Relaxed structures: HgZn2S3

In HgZn2S3, one S atom in 24 (site 2 of 4) was replaced by As or Te. All runs used one cell of 48 atoms, in which the atoms and the lattice relaxed.

HgZn2S3 (R3), relaxed in HSE06:
{"group": "R3", "cell": {"a": 6.829, "c": 19.456}, "sites": [["Hg", "3a", 0, 0, 0.5023], ["Hg", "3a", 0, 0, 0.8272], ["S", "3a", 0, 0, 0.0434], ["S", "3a", 0, 0, 0.3716], ["S", "3a", 0, 0, 0.6983], ["S", "9b", 0.0222, 0.3498, 0.8798], ["Zn", "3a", 0, 0, 0.1664], ["Zn", "9b", 0.0008, 0.3403, 0.6672]]}

HgZn2S3 (R3), relaxed in HISS:
{"group": "R3", "cell": {"a": 6.783, "c": 19.341}, "sites": [["Hg", "3a", 0, 0, 0.5021], ["Hg", "3a", 0, 0, 0.8272], ["S", "3a", 0, 0, 0.0434], ["S", "3a", 0, 0, 0.3716], ["S", "3a", 0, 0, 0.6984], ["S", "9b", 0.022, 0.3497, 0.8798], ["Zn", "3a", 0, 0, 0.1664], ["Zn", "9b", 0.0009, 0.3403, 0.6672]]}

As substituting for S (site 2 of 4) in HgZn2S3 (R3), 1 in 24, relaxed in r2SCAN:
{"group": "R3", "cell": {"a": 13.576, "c": 19.497}, "sites": [["As", "3a", 0, 0, 0.6904], ["Hg", "3a", 0, 0, 0.5061], ["Hg", "3a", 0, 0, 0.8166], ["Hg", "9b", 0.0028, 0.5002, 0.8251], ["Hg", "9b", 0.0053, 0.5049, 0.5037], ["S", "3a", 0, 0, 0.046], ["S", "3a", 0, 0, 0.3736], ["S", "9b", 0.0003, 0.4993, 0.697], ["S", "9b", 0.0018, 0.8442, 0.2147], ["S", "9b", 0.002, 0.5012, 0.0436], ["S", "9b", 0.0033, 0.3454, 0.2138], ["S", "9b", 0.0088, 0.8264, 0.5451], ["S", "9b", 0.1674, 0.8319, 0.7062], ["S", "9b", 0.1731, 0.1587, 0.8828], ["Zn", "3a", 0, 0, 0.1679], ["Zn", "9b", 0.0002, 0.8249, 0.6655], ["Zn", "9b", 0.0031, 0.8376, 0.3346], ["Zn", "9b", 0.0049, 0.3382, 0.3338], ["Zn", "9b", 0.1648, 0.1619, 0.0018], ["Zn", "9b", 0.1678, 0.336, 0.4988]]}

As substituting for S (site 2 of 4) in HgZn2S3 (R3), 1 in 24, relaxed in PBEsol:
{"group": "R3", "cell": {"a": 13.485, "c": 19.335}, "sites": [["As", "3a", 0, 0, 0.69], ["Hg", "3a", 0, 0, 0.5066], ["Hg", "3a", 0, 0, 0.8174], ["Hg", "9b", 0.0022, 0.5001, 0.8259], ["Hg", "9b", 0.0047, 0.5045, 0.5037], ["S", "3a", 0, 0, 0.0456], ["S", "3a", 0, 0, 0.3741], ["S", "9b", 0.0003, 0.4992, 0.6973], ["S", "9b", 0.0018, 0.8442, 0.2145], ["S", "9b", 0.0021, 0.5012, 0.0432], ["S", "9b", 0.0029, 0.3452, 0.2136], ["S", "9b", 0.0091, 0.8267, 0.545], ["S", "9b", 0.1675, 0.8318, 0.7063], ["S", "9b", 0.173, 0.1591, 0.8824], ["Zn", "3a", 0, 0, 0.1673], ["Zn", "9b", 0.0001, 0.3287, 0.6673], ["Zn", "9b", 0.0002, 0.8246, 0.6658], ["Zn", "9b", 0.0026, 0.8374, 0.3348], ["Zn", "9b", 0.1648, 0.1623, 0.0018], ["Zn", "9b", 0.168, 0.3362, 0.4982]]}

As substituting for S (site 2 of 4) in HgZn2S3 (R3), 1 in 24, relaxed in r2SCAN+SOC:
{"group": "R3", "cell": {"a": 13.562, "c": 19.466}, "sites": [["As", "3a", 0, 0, 0.6913], ["Hg", "3a", 0, 0, 0.5057], ["Hg", "3a", 0, 0, 0.8175], ["Hg", "9b", 0.0026, 0.5, 0.8256], ["Hg", "9b", 0.005, 0.5047, 0.5033], ["S", "3a", 0, 0, 0.0458], ["S", "3a", 0, 0, 0.3736], ["S", "9b", 0.0003, 0.4992, 0.6976], ["S", "9b", 0.0017, 0.8438, 0.2144], ["S", "9b", 0.002, 0.5012, 0.0435], ["S", "9b", 0.0029, 0.3449, 0.2136], ["S", "9b", 0.0086, 0.8268, 0.5449], ["S", "9b", 0.1674, 0.8318, 0.7061], ["S", "9b", 0.173, 0.1594, 0.8825], ["Zn", "3a", 0, 0, 0.1678], ["Zn", "9b", 0.0001, 0.8252, 0.6656], ["Zn", "9b", 0.0029, 0.8373, 0.3346], ["Zn", "9b", 0.0047, 0.3379, 0.3339], ["Zn", "9b", 0.1647, 0.1622, 0.0018], ["Zn", "9b", 0.1678, 0.336, 0.4987]]}

As substituting for S (site 2 of 4) in HgZn2S3 (R3), 1 in 24, relaxed in HSE06:
{"group": "R3", "cell": {"a": 13.664, "c": 19.527}, "sites": [["As", "3a", 0, 0, 0.6925], ["Hg", "3a", 0, 0, 0.5053], ["Hg", "3a", 0, 0, 0.8191], ["Hg", "9b", 0.0021, 0.4997, 0.8273], ["Hg", "9b", 0.004, 0.5042, 0.5032], ["S", "3a", 0, 0, 0.0451], ["S", "3a", 0, 0, 0.3735], ["S", "9b", 0.0002, 0.4992, 0.6987], ["S", "9b", 0.0015, 0.8435, 0.2139], ["S", "9b", 0.002, 0.344, 0.2131], ["S", "9b", 0.0021, 0.5011, 0.043], ["S", "9b", 0.0085, 0.8278, 0.5445], ["S", "9b", 0.1675, 0.8319, 0.706], ["S", "9b", 0.1725, 0.6791, 0.5485], ["Zn", "3a", 0, 0, 0.1675], ["Zn", "9b", 0.0002, 0.3294, 0.6671], ["Zn", "9b", 0.0002, 0.8247, 0.6654], ["Zn", "9b", 0.0022, 0.8369, 0.3345], ["Zn", "9b", 0.1649, 0.1628, 0.0016], ["Zn", "9b", 0.1678, 0.336, 0.4988]]}

Te substituting for S (site 2 of 4) in HgZn2S3 (R3), 1 in 24, relaxed in r2SCAN:
{"group": "R3", "cell": {"a": 13.662, "c": 19.489}, "sites": [["Hg", "3a", 0, 0, 0.5064], ["Hg", "3a", 0, 0, 0.835], ["Hg", "9b", 0.0024, 0.5009, 0.5032], ["Hg", "9b", 0.0043, 0.5012, 0.8251], ["S", "3a", 0, 0, 0.0447], ["S", "3a", 0, 0, 0.3736], ["S", "9b", 0.0018, 0.8451, 0.2139], ["S", "9b", 0.004, 0.3469, 0.213], ["S", "9b", 0.0052, 0.5027, 0.0428], ["S", "9b", 0.0072, 0.826, 0.5444], ["S", "9b", 0.1652, 0.3336, 0.0299], ["S", "9b", 0.1677, 0.6795, 0.5495], ["S", "9b", 0.1691, 0.8308, 0.7056], ["Te", "3a", 0, 0, 0.6967], ["Zn", "3a", 0, 0, 0.1672], ["Zn", "9b", 0.0001, 0.3289, 0.6662], ["Zn", "9b", 0.0015, 0.8383, 0.334], ["Zn", "9b", 0.147, 0.667, 0.3307], ["Zn", "9b", 0.164, 0.1629, 0.0021], ["Zn", "9b", 0.1663, 0.8327, 0.4984]]}

Te substituting for S (site 2 of 4) in HgZn2S3 (R3), 1 in 24, relaxed in PBEsol:
{"group": "R3", "cell": {"a": 13.568, "c": 19.331}, "sites": [["Hg", "3a", 0, 0, 0.5067], ["Hg", "3a", 0, 0, 0.8355], ["Hg", "9b", 0.0019, 0.5007, 0.5033], ["Hg", "9b", 0.0038, 0.5011, 0.8256], ["S", "3a", 0, 0, 0.0444], ["S", "3a", 0, 0, 0.374], ["S", "9b", 0.0019, 0.845, 0.2138], ["S", "9b", 0.0037, 0.3466, 0.2127], ["S", "9b", 0.0052, 0.5026, 0.0425], ["S", "9b", 0.0074, 0.8263, 0.5442], ["S", "9b", 0.1652, 0.3336, 0.0302], ["S", "9b", 0.1674, 0.6792, 0.5492], ["S", "9b", 0.1691, 0.3383, 0.7057], ["Te", "3a", 0, 0, 0.6965], ["Zn", "3a", 0, 0, 0.1667], ["Zn", "9b", 0.0002, 0.3291, 0.6663], ["Zn", "9b", 0.0012, 0.8382, 0.3342], ["Zn", "9b", 0.1469, 0.6669, 0.3309], ["Zn", "9b", 0.164, 0.1631, 0.0022], ["Zn", "9b", 0.1665, 0.8326, 0.4979]]}

Te substituting for S (site 2 of 4) in HgZn2S3 (R3), 1 in 24, relaxed in r2SCAN+SOC:
{"group": "R3", "cell": {"a": 13.645, "c": 19.461}, "sites": [["Hg", "3a", 0, 0, 0.506], ["Hg", "3a", 0, 0, 0.8355], ["Hg", "9b", 0.0023, 0.5009, 0.5029], ["Hg", "9b", 0.0041, 0.5011, 0.8255], ["S", "3a", 0, 0, 0.0446], ["S", "3a", 0, 0, 0.3736], ["S", "9b", 0.0017, 0.8447, 0.2137], ["S", "9b", 0.0036, 0.3463, 0.2128], ["S", "9b", 0.0052, 0.5027, 0.0427], ["S", "9b", 0.0071, 0.8263, 0.5442], ["S", "9b", 0.1652, 0.3336, 0.0305], ["S", "9b", 0.1674, 0.6789, 0.5493], ["S", "9b", 0.1691, 0.8308, 0.7056], ["Te", "3a", 0, 0, 0.6973], ["Zn", "3a", 0, 0, 0.1671], ["Zn", "9b", 0.0001, 0.3291, 0.6662], ["Zn", "9b", 0.0013, 0.8381, 0.3341], ["Zn", "9b", 0.1472, 0.667, 0.3307], ["Zn", "9b", 0.1639, 0.1631, 0.0021], ["Zn", "9b", 0.1664, 0.8326, 0.4983]]}

Te substituting for S (site 2 of 4) in HgZn2S3 (R3), 1 in 24, relaxed in HSE06:
{"group": "R3", "cell": {"a": 13.738, "c": 19.526}, "sites": [["Hg", "3a", 0, 0, 0.5057], ["Hg", "3a", 0, 0, 0.8366], ["Hg", "9b", 0.0016, 0.5008, 0.5028], ["Hg", "9b", 0.0033, 0.5007, 0.827], ["S", "3a", 0, 0, 0.044], ["S", "3a", 0, 0, 0.3735], ["S", "9b", 0.0016, 0.8441, 0.2132], ["S", "9b", 0.0028, 0.3453, 0.2122], ["S", "9b", 0.005, 0.5026, 0.0422], ["S", "9b", 0.0072, 0.8273, 0.5438], ["S", "9b", 0.1653, 0.3336, 0.0316], ["S", "9b", 0.1668, 0.6779, 0.5487], ["S", "9b", 0.169, 0.8309, 0.7055], ["Te", "3a", 0, 0, 0.6981], ["Zn", "3a", 0, 0, 0.167], ["Zn", "9b", 0.0003, 0.3297, 0.6662], ["Zn", "9b", 0.001, 0.8377, 0.334], ["Zn", "9b", 0.1479, 0.6668, 0.3307], ["Zn", "9b", 0.1642, 0.1636, 0.0021], ["Zn", "9b", 0.1665, 0.8325, 0.4983]]}

Te substituting for S (site 2 of 4) in HgZn2S3 (R3), 1 in 24, relaxed in HISS:
{"group": "R3", "cell": {"a": 13.644, "c": 19.411}, "sites": [["Hg", "3a", 0, 0, 0.5051], ["Hg", "3a", 0, 0, 0.8369], ["Hg", "9b", 0.0015, 0.5008, 0.5024], ["Hg", "9b", 0.003, 0.5005, 0.8271], ["S", "3a", 0, 0, 0.0441], ["S", "3a", 0, 0, 0.3733], ["S", "9b", 0.0016, 0.8441, 0.2132], ["S", "9b", 0.0025, 0.3452, 0.2123], ["S", "9b", 0.005, 0.5027, 0.0423], ["S", "9b", 0.0073, 0.8275, 0.5438], ["S", "9b", 0.1653, 0.3336, 0.0318], ["S", "9b", 0.1666, 0.6777, 0.5487], ["S", "9b", 0.169, 0.8309, 0.7055], ["Te", "3a", 0, 0, 0.6985], ["Zn", "3a", 0, 0, 0.167], ["Zn", "9b", 0.0002, 0.3297, 0.6662], ["Zn", "9b", 0.0009, 0.8375, 0.3339], ["Zn", "9b", 0.148, 0.6669, 0.3307], ["Zn", "9b", 0.1642, 0.1637, 0.002], ["Zn", "9b", 0.1666, 0.8325, 0.4984]]}
